Crystal record: MnSnSb2O8 (C2/m)

MnSnSb2O8 was modelled from MnSnAs2O8 (C2/m; itself made from CrVO4 by substitution) by replacing As by Sb.

The geometry is from PBE (VASP, 520 eV cutoff) under symmetry constraints. Values from the machine-learned potential PET-OMat-S follow a separate relaxation.

Computing times, on virtual CPUs of a shared server
Method | k-points | One run
PBE (VASP) | 7×7×5 | 4.3 min on 8 CPUs
PET-OMat-S | n/a | under 1 s on 1 CPU
One run is the wall time to compute the 12-atom cell from scratch, at fixed geometry with those k-points, plus any analysis of its bands, orbitals and charges, which differs between methods.

The density of states is a broadened average over interpolated bands, and can be 20% or more from the value at the Fermi level itself. PBE often misses the gap of magnetic compounds like this one. The formation energy's elemental references include antiferromagnetic fcc Mn. The spins were started parallel, and another order may lie lower.

The crystal is monoclinic (C2/m). Its primitive cell in extended XYZ format, in Å:
12
Lattice="4.4509 -2.9395 -0.0655 4.4509 2.9395 -0.0655 -0.1096 0 6.7201" pbc="T T T"
O 4.244 1.544 1.671
O 4.549 -1.544 4.918
O 4.549 1.544 4.918
O 4.244 -1.544 1.671
O 1.998 0 3.267
O 6.862 0 6.468
O 6.795 0 3.322
O 1.93 0 0.121
Mn 0 0 0
Sb 5.762 0 4.932
Sb 3.03 0 1.657
Sn -0.055 0 3.36

Property | Method and value
Formation energy (eV/atom) | PBE gives −1.279
Spin moment per atom (μB) | PBE gives 0.39
Volume per atom (Å³) | PBE gives 14.65, PET-OMat-S gives 14.88
Bulk modulus (GPa) | PET-OMat-S gives 48
Density of states within 0.4 eV of E_F (states/eV per atom) | PBE gives 0.16

It has no band gap in PBE, and the states at the Fermi level are mainly Mn d and O p.

At 0 K, PET-OMat-S finds no imaginary vibration in a supercell of 48 atoms.